Relaxed structures: GeBi2S4

In GeBi2S4, every Bi atom was replaced by Sc, Ga, In or Sb. Each began in the structure of GeBi2S4, and the atoms and the lattice relaxed within its symmetry.

GeSc2S4 (I-4m2), relaxed in r2SCAN (VASP):
{"group": "I-4m2", "cell": {"a": 5.248, "c": 10.477}, "sites": [["Ge", "2a", 0, 0, 0], ["S", "4e", 0, 0, 0.2577], ["S", "4f", 0, 0.5, 0.5065], ["Sc", "2b", 0, 0, 0.5], ["Sc", "2d", 0, 0.5, 0.75]]}

GeGa2S4 (I-4m2), unstable to distortion according to a learned potential, relaxed in r2SCAN (VASP):
{"group": "I-4m2", "cell": {"a": 5.178, "c": 9.813}, "sites": [["Ga", "2b", 0, 0, 0.5], ["Ga", "2d", 0, 0.5, 0.75], ["Ge", "2a", 0, 0, 0], ["S", "4e", 0, 0, 0.2589], ["S", "4f", 0, 0.5, 0.5114]]}

GeIn2S4 (I-4m2), held on the lattice of GeBi2S4, relaxed in r2SCAN (VASP):
{"group": "I-4m2", "cell": {"a": 5.591, "c": 11.015}, "sites": [["Ge", "2a", 0, 0, 0], ["In", "2b", 0, 0, 0.5], ["In", "2d", 0, 0.5, 0.75], ["S", "4e", 0, 0, 0.2657], ["S", "4f", 0, 0.5, 0.5194]]}

GeIn2S4 (I-4m2), held on the lattice of GeBi2S4, relaxed in PBEsol (VASP):
{"group": "I-4m2", "cell": {"a": 5.543, "c": 10.895}, "sites": [["Ge", "2a", 0, 0, 0], ["In", "2b", 0, 0, 0.5], ["In", "2d", 0, 0.5, 0.75], ["S", "4e", 0, 0, 0.2593], ["S", "4f", 0, 0.5, 0.5168]]}
